Relaxed structures: PtNiAl2

Films of PtNiAl2 with (100) faces were cut to different thicknesses. Each has the bulk's composition, and bare surfaces. The in-plane lattice was held at the bulk's, and all atoms relaxed.

The (100) surface of PtNiAl2 (P21), 4.7 Å film, relaxed in PBEsol (VASP):
8
Lattice="4.7611 0 0 0 4.7313 0 0 0 16.2846" pbc="T T F"
Al 0.744 0.491 6.628
Pt 1.661 2.834 6.692
Al 4.031 2.801 7.277
Ni 3.086 0.39 7.432
Ni 0.706 4.268 8.853
Al 1.65 1.857 9.007
Pt 4.042 1.824 9.593
Al 3.125 4.167 9.656

The (100) surface of PtNiAl2 (P21), 9.5 Å film, relaxed in PBEsol (VASP):
16
Lattice="4.7611 0 0 0 4.7313 0 0 0 21.0111" pbc="T T F"
Al 0.737 0.501 6.641
Pt 1.662 2.865 6.662
Al 4.021 2.806 7.317
Ni 3.106 0.422 7.471
Al 1.666 1.823 8.891
Ni 0.68 4.223 8.899
Pt 4.081 1.823 9.748
Al 3.092 4.238 9.704
Al 0.712 0.383 11.307
Pt 1.7 2.798 11.264
Ni 3.06 0.398 12.112
Al 4.046 2.799 12.12
Ni 0.725 4.199 13.541
Al 1.641 1.815 13.694
Pt 4.042 1.756 14.349
Al 3.117 4.12 14.37

The (100) surface of PtNiAl2 (P21), 14.2 Å film, relaxed in PBEsol (VASP):
24
Lattice="4.7611 0 0 0 4.7313 0 0 0 25.7377" pbc="T T F"
Al 0.736 0.51 6.653
Pt 1.664 2.872 6.67
Al 4.02 2.81 7.332
Ni 3.103 0.427 7.47
Al 1.668 1.82 8.897
Ni 0.691 4.221 8.892
Al 3.108 4.235 9.709
Pt 4.083 1.815 9.762
Pt 1.686 2.815 11.245
Al 0.708 0.375 11.314
Al 4.025 2.793 12.15
Ni 3.076 0.41 12.151
Al 1.644 1.791 13.588
Ni 0.695 4.174 13.587
Al 3.088 4.21 14.423
Pt 4.067 1.769 14.492
Al 0.728 0.35 16.029
Pt 1.702 2.77 15.976
Ni 3.071 0.363 16.846
Al 4.048 2.765 16.841
Ni 0.722 4.157 18.268
Al 1.639 1.775 18.406
Pt 4.044 1.713 19.068
Al 3.116 4.075 19.084
